Triclinic CuAg3Zn2Si2S8 from first principles

CuAg3Zn2Si2S8 was derived from Cu2ZnSiS4 (Pmn21) by replacing 75% of the Cu by Ag in an ordered pattern.

How was it computed?
The geometry is from HSE06 (VASP, 500 eV cutoff). Values from r2SCAN (VASP) follow a separate relaxation.

Computing times, on virtual CPUs of a shared Intel Xeon server
Method | k-points | One run
HSE06 (VASP) | 2×2×2 | not given
r2SCAN (VASP) | 4×4×4 | not given
TASK (GPAW) | 4×4×4 | 19 min on 8 CPUs
HSE12s (VASP) | 2×2×2 | not given
One run is the wall time to compute the 16-atom cell from scratch, at fixed geometry with those k-points, plus any analysis of its bands, orbitals and charges, which differs between methods. Semilocal runs correct the energies, forces and stresses of HSE06 (VASP) for a coarse k-mesh, and a single run's time leaves them out.

The formation energy's elemental references include the S8 molecule. The HSE06 k-mesh is coarse, which can put its gap about 0.1 eV off.

Where are the atoms?
The crystal is triclinic, P1 (No. 1), with a = 6.382 Å, b = 6.895 Å, c = 7.397 Å, α = 90.0°, β = 90.2°, γ = 90.5°. Its sites are Si (0.995, 0.663, 0.005), (0.487, 0.334, 0.496); S (0.861, 0.378, 0.016), (0.359, 0.615, 0.496), (0.327, 0.653, 0.002), (0.823, 0.334, 0.485), (0.899, 0.810, 0.764), (0.395, 0.182, 0.736), (0.908, 0.835, 0.235), (0.365, 0.181, 0.264); Ag (0.999, 0.171, 0.757), (0.508, 0.832, 0.744), (0.516, 0.843, 0.254); Cu (0.000, 0.177, 0.246); Zn (0.489, 0.355, 0.004), (0.989, 0.637, 0.495).

What does the calculation predict?
Property | Method and value
Band gap (eV) | HSE06 gives 2.54, r2SCAN gives 1.70
Formation energy (eV/atom) | HSE06 gives −0.611, r2SCAN gives −0.617
Volume per atom (Å³) | HSE06 gives 20.34, r2SCAN gives 20.00

In HSE06 the gap is direct; the valence edge is mainly S p and Cu d.

What is known of its stability?
At 0 K, the machine-learned potential PET-OMat-S+D3(BJ) finds no imaginary vibration in a supercell of 64 atoms. Its HSE06 energy of mixing from Cu2ZnSiS4 and Ag2ZnSiS4 in the Pmn21 structure is +9 meV/atom.